Relaxed structures: Hg2AsCl2

One point defect at a time was put into Hg2AsCl2: As vacancy (site 2 of 2); Hg vacancy (next to 1 As and 1 Cl). The perfect cell has 40 atoms. Its lattice was held, and the atoms relaxed.

Hg2AsCl2 (C2/m), relaxed in r2SCAN:
{"group": "C2/m", "cell": {"a": 14.103, "b": 8.3, "c": 8.995, "beta": 97.97}, "sites": [["As", "4i", 0.0407, 0, 0.3899], ["As", "4i", 0.0551, 0.5, 0.909], ["Cl", "4i", 0.1105, 0.5, 0.4795], ["Cl", "4i", 0.1111, 0, 0.0126], ["Cl", "8j", 0.2299, 0.2228, 0.739], ["Hg", "4i", 0.2173, 0, 0.4794], ["Hg", "4i", 0.2224, 0.5, 0.0435], ["Hg", "8j", 0.0197, 0.2467, 0.7571]]}

Hg2AsCl2 (C2/m), relaxed in PBEsol:
{"group": "C2/m", "cell": {"a": 13.969, "b": 8.275, "c": 8.895, "beta": 98.03}, "sites": [["As", "4i", 0.0409, 0, 0.3883], ["As", "4i", 0.0567, 0.5, 0.9094], ["Cl", "4i", 0.1085, 0.5, 0.4787], ["Cl", "4i", 0.11, 0, 0.0104], ["Cl", "8j", 0.2286, 0.2228, 0.7356], ["Hg", "4i", 0.2185, 0, 0.4807], ["Hg", "4i", 0.2235, 0.5, 0.0505], ["Hg", "8j", 0.023, 0.2458, 0.7577]]}

A neutral As vacancy (site 2 of 2) in Hg2AsCl2 (C2/m), 40-atom cell, spin-polarized, relaxed in r2SCAN:
39
Lattice="0 -8.3002 0 -5.8298 -4.1501 -8.891 8.2731 -4.1501 -8.9321" pbc="T T T"
Hg 1.657 -14.569 -15.642
Hg 1.657 -10.332 -15.642
Cl 3.938 -12.45 -14.284
As 2.356 -8.3 -14.266
Hg 4.766 -8.3 -13.595
Hg -1.275 -8.3 -13.121
Cl 0.493 -12.45 -13.046
As 1.06 -8.3 -12.184
Cl 4.547 -10.269 -11.327
Cl 4.547 -6.331 -11.327
Cl -2.128 -10.692 -10.945
Cl -2.128 -5.908 -10.945
Hg 1.373 -10.458 -10.733
Hg 1.373 -6.142 -10.733
As -4.933 -8.3 -9.662
Hg 5.278 -8.3 -9.703
Hg -2.161 -12.45 -8.961
Cl 6.354 -12.45 -9.046
Cl -0.2 -8.3 -8.982
As 1.507 -4.15 -8.907
Hg 3.992 -4.15 -8.835
Hg -2.616 -8.3 -8.709
Cl 2.922 -8.3 -8.733
Cl -4.72 -4.15 -8.738
As 7.3 -8.3 -8.167
Cl -1.887 -10.608 -7.09
Cl -1.887 -5.993 -7.09
Hg 1.196 -10.488 -7.028
Hg 1.196 -6.112 -7.028
Cl 4.642 -10.589 -6.407
Cl 4.642 -6.011 -6.407
As 1.539 -8.3 -5.598
Hg 3.924 -8.3 -4.717
Cl 2.115 -4.15 -4.436
Hg -2.217 -8.3 -4.318
Cl -1.194 -4.15 -4.064
As 0.156 -8.3 -3.578
Hg 0.684 -6.243 -2.184
Hg 0.684 -2.058 -2.184

A neutral As vacancy (site 2 of 2) in Hg2AsCl2 (C2/m), 40-atom cell, spin-polarized, relaxed in PBEsol:
39
Lattice="0 -8.2749 0 -5.7708 -4.1374 -8.7888 8.1984 -4.1374 -8.8354" pbc="T T T"
Hg 1.599 -14.53 -15.472
Hg 1.599 -10.295 -15.472
Cl 3.921 -12.412 -14.178
As 2.321 -8.275 -14.116
Hg 4.703 -8.275 -13.39
Hg -1.292 -8.275 -12.959
Cl 0.539 -12.412 -12.885
As 1.04 -8.275 -12.02
Cl 4.476 -10.25 -11.19
Cl 4.476 -6.3 -11.19
Cl -2.11 -10.661 -10.862
Cl -2.11 -5.888 -10.862
Hg 1.452 -10.426 -10.617
Hg 1.452 -6.124 -10.617
As -4.864 -8.275 -9.563
Hg 5.214 -8.275 -9.618
Hg -2.142 -12.412 -8.904
Cl 6.305 -12.412 -8.868
Cl -0.163 -8.275 -8.9
As 1.472 -4.137 -8.805
Cl -4.681 -4.137 -8.678
Hg -2.562 -8.275 -8.602
Cl 2.884 -8.275 -8.626
Hg 3.95 -4.137 -8.619
As 7.223 -8.275 -8.082
Cl -1.815 -10.593 -7.044
Hg 1.099 -10.447 -6.963
Hg 1.099 -6.103 -6.963
Cl -1.815 -5.956 -7.044
Cl 4.588 -10.56 -6.302
Cl 4.588 -5.989 -6.302
As 1.559 -8.275 -5.58
Hg 3.92 -8.275 -4.642
Cl 2.049 -4.137 -4.377
Hg -2.189 -8.275 -4.285
Cl -1.194 -4.137 -3.979
As 0.177 -8.275 -3.55
Hg 0.736 -6.23 -2.173
Hg 0.736 -2.045 -2.173

A neutral Hg vacancy (next to 1 As and 1 Cl) in Hg2AsCl2 (C2/m), 40-atom cell, relaxed in r2SCAN:
39
Lattice="0 -8.3002 0 -5.8298 -4.1501 -8.891 8.2731 -4.1501 -8.9321" pbc="T T T"
Hg 1.373 -14.808 -15.463
Hg 1.373 -10.093 -15.463
As 2.842 -8.3 -14.394
Cl 3.406 -12.45 -13.738
Cl 0.158 -12.45 -13.14
Hg -1.185 -8.3 -13.057
As 1.251 -8.3 -12.518
Cl 4.724 -10.229 -11.363
Cl 4.724 -6.371 -11.363
Cl -2.394 -10.491 -11.175
Cl -2.394 -6.11 -11.175
Hg 1.846 -10.272 -11.079
Hg 1.846 -6.329 -11.079
As 2.01 -12.45 -9.828
Hg 5.413 -8.3 -9.765
As -4.859 -8.3 -9.399
Cl 6.724 -12.45 -9.138
Hg -1.934 -12.45 -9.009
Hg 4.327 -12.45 -8.961
Cl 2.842 -8.3 -9.042
Cl -0.37 -8.3 -8.9
Cl -4.309 -4.15 -8.758
As 7.333 -8.3 -8.135
As 0.377 -4.15 -8.085
Hg -2.773 -8.3 -8.021
Cl 4.681 -10.412 -6.879
Cl 4.681 -6.188 -6.879
Hg 0.656 -10.304 -6.782
Hg 0.656 -6.296 -6.782
Cl -2.191 -10.272 -6.384
Cl -2.191 -6.328 -6.384
As 1.271 -8.3 -5.388
Cl 2.392 -4.15 -4.909
Hg 3.632 -8.3 -4.605
Hg -2.527 -8.3 -4.183
Cl -0.691 -4.15 -3.636
As -0.12 -8.3 -3.392
Hg 0.665 -6.106 -2.332
Hg 0.665 -2.195 -2.332

A neutral Hg vacancy (next to 1 As and 1 Cl) in Hg2AsCl2 (C2/m), 40-atom cell, relaxed in PBEsol:
39
Lattice="0 -8.2749 0 -5.7708 -4.1374 -8.7888 8.1984 -4.1374 -8.8354" pbc="T T T"
Hg 1.339 -14.777 -15.374
Hg 1.339 -10.047 -15.374
As 2.897 -8.275 -14.407
Cl 3.321 -12.412 -13.47
Cl 0.171 -12.412 -13.049
Hg -1.101 -8.275 -12.999
As 1.337 -8.275 -12.48
Cl 4.735 -10.183 -11.221
Cl 4.735 -6.367 -11.221
Cl -2.355 -10.51 -11.047
Hg 1.931 -10.236 -11.012
Hg 1.931 -6.314 -11.012
Cl -2.355 -6.04 -11.047
As 1.986 -12.412 -9.745
Hg 5.352 -8.275 -9.594
As -4.798 -8.275 -9.285
Hg -1.905 -12.412 -9.147
Cl 6.676 -12.412 -9.066
Cl 2.797 -8.275 -8.992
Hg 4.281 -12.412 -8.831
Cl -0.352 -8.275 -8.743
Cl -4.26 -4.137 -8.537
As 7.264 -8.275 -7.967
As 0.322 -4.137 -8.015
Hg -2.738 -8.275 -7.883
Cl 4.595 -10.42 -6.815
Cl 4.595 -6.129 -6.815
Hg 0.581 -10.271 -6.704
Hg 0.581 -6.279 -6.704
Cl -2.198 -10.209 -6.231
Cl -2.198 -6.34 -6.231
As 1.235 -8.275 -5.314
Cl 2.392 -4.137 -4.796
Hg 3.591 -8.275 -4.545
Hg -2.529 -8.275 -4.088
Cl -0.636 -4.137 -3.593
As -0.133 -8.275 -3.292
Hg 0.616 -6.093 -2.223
Hg 0.616 -2.182 -2.223
